HgSn2ZnS4 (P4/nmm)

HgSn2ZnS4 was built from CdSn2ZnO4 (P4/nmm; itself made from SnO by substitution) by replacing Cd by Mg, then replacing Mg by Hg, then replacing O by S.

We optimised the atoms and lattice with plane-wave rVV10 in the DFT code, keeping the symmetry. We then ran r2SCAN on the result.

Computing times, on virtual CPUs of a shared Intel Xeon (Granite Rapids) server
Method | k-points | One run
rVV10 | 6×6×2 | 3 min on 1 CPU
r2SCAN | 6×6×2 | 74 s on 1 CPU
One run is the wall time to compute the 16-atom cell from scratch, at fixed geometry with those k-points, plus any analysis of its bands, orbitals and charges, which differs between methods.

The cell's proportions changed by 34% as it relaxed. A machine-learned potential finds that this structure, once disturbed, distorts and gains at least 170 meV per atom. The density of states is a broadened average over interpolated bands, and can be 20% or more from the value at the Fermi level itself. The orbitals' densities at the program's own Fermi level add up to more than the rVV10 density of states. Two such values in three are over 10% too low, and some by half. The formation energy's elemental references include the S8 molecule. The geometry comes from the rVV10 functional, which tends to make lattice constants too large, by up to about 3%.

Method | Formation energy (eV/atom) | Volume per atom (Å³) | Density of states within 0.4 eV of E_F (states/eV per atom)
rVV10 | −0.265 | 25.23 | 0.24
r2SCAN | n/a | n/a | 0.19

It has no band gap in rVV10, and the states at the Fermi level are mainly S p.

The crystal is tetragonal (P4/nmm). Its primitive cell in POSCAR format:
HgSn2ZnS4
1.0
4.9807 0 0
0 4.9807 0
0 0 16.2743
S Zn Hg Sn
8 2 2 4
Direct
0.5 0.5 0.6153
0 0 0.6153
0.5 0.5 0.887
0 0 0.887
0.5 0.5 0.113
0 0 0.113
0.5 0.5 0.3847
0 0 0.3847
0 0.5 0.8999
0.5 0 0.1001
0 0.5 0.4277
0.5 0 0.5723
0 0.5 0.6943
0.5 0 0.811
0 0.5 0.189
0.5 0 0.3057